Relaxed structures: LaNiO3

In LaNiO3, one La atom in 8 was replaced by Ca or Hf. All runs used one cell of 40 atoms, in which the atoms and the lattice relaxed.

Ca substituting for La in LaNiO3 (R-3c), 1 in 8, spin-polarized, relaxed in r2SCAN:
{"group": "R32", "cell": {"a": 10.871, "c": 13.035}, "sites": [["Ca", "3a", 0, 0, 0], ["La", "3b", 0, 0, 0.5], ["La", "9d", 0, 0.5004, 0], ["La", "9e", 0, 0.4996, 0.5], ["Ni", "6c", 0, 0, 0.2484], ["Ni", "18f", 0.0026, 0.5012, 0.7494], ["O", "9d", 0, 0.2776, 0], ["O", "9d", 0, 0.7803, 0], ["O", "9e", 0, 0.225, 0.5], ["O", "9e", 0, 0.7245, 0.5], ["O", "18f", 0.0584, 0.1689, 0.1689], ["O", "18f", 0.0588, 0.8918, 0.6663]]}

Ca substituting for La in LaNiO3 (R-3c), 1 in 8, spin-polarized, relaxed in PBEsol (doubtful):
{"group": "R32", "cell": {"a": 10.793, "c": 12.896}, "sites": [["Ca", "3a", 0, 0, 0], ["La", "3b", 0, 0, 0.5], ["La", "9d", 0, 0.5004, 0], ["La", "9e", 0, 0.4994, 0.5], ["Ni", "6c", 0, 0, 0.2481], ["Ni", "18f", 0.0028, 0.5015, 0.7493], ["O", "9d", 0, 0.2773, 0], ["O", "9d", 0, 0.7806, 0], ["O", "9e", 0, 0.226, 0.5], ["O", "9e", 0, 0.7253, 0.5], ["O", "18f", 0.0589, 0.1692, 0.1696], ["O", "18f", 0.0594, 0.893, 0.6661]]}

Hf substituting for La in LaNiO3 (R-3c), 1 in 8, spin-polarized, relaxed in r2SCAN (doubtful: the result may have an error that comes from the set-up or the analysis):
{"group": "R3", "cell": {"a": 10.9, "c": 13.14}, "sites": [["Hf", "3a", 0, 0, 0.2122], ["La", "3a", 0, 0, 0.7505], ["La", "9b", 0.0031, 0.5011, 0.2509], ["La", "9b", 0.1703, 0.3442, 0.0823], ["Ni", "3a", 0, 0, 0.5005], ["Ni", "3a", 0, 0, 0.9951], ["Ni", "9b", 0.0057, 0.5014, 0.0012], ["Ni", "9b", 0.1684, 0.3385, 0.8347], ["O", "9b", 0.0037, 0.7182, 0.7458], ["O", "9b", 0.0046, 0.8124, 0.2497], ["O", "9b", 0.0533, 0.882, 0.9156], ["O", "9b", 0.0537, 0.3835, 0.9227], ["O", "9b", 0.0652, 0.1768, 0.4261], ["O", "9b", 0.1119, 0.4435, 0.4176], ["O", "9b", 0.155, 0.0441, 0.0926], ["O", "9b", 0.1751, 0.1126, 0.5847]]}

Hf substituting for La in LaNiO3 (R-3c), 1 in 8, spin-polarized, relaxed in PBEsol (doubtful):
{"group": "R3", "cell": {"a": 10.79, "c": 12.982}, "sites": [["Hf", "3a", 0, 0, 0.2148], ["La", "3a", 0, 0, 0.7501], ["La", "9b", 0.0029, 0.5003, 0.251], ["La", "9b", 0.1703, 0.3452, 0.0824], ["Ni", "3a", 0, 0, 0.5016], ["Ni", "3a", 0, 0, 0.9958], ["Ni", "9b", 0.0055, 0.5025, 0.0007], ["Ni", "9b", 0.1686, 0.3385, 0.8344], ["O", "9b", 0.0005, 0.2259, 0.7509], ["O", "9b", 0.0024, 0.8075, 0.2486], ["O", "9b", 0.004, 0.7208, 0.7476], ["O", "9b", 0.0558, 0.3872, 0.9198], ["O", "9b", 0.0559, 0.8847, 0.9175], ["O", "9b", 0.0665, 0.1726, 0.4263], ["O", "9b", 0.1539, 0.0458, 0.0921], ["O", "9b", 0.1695, 0.1083, 0.5858]]}
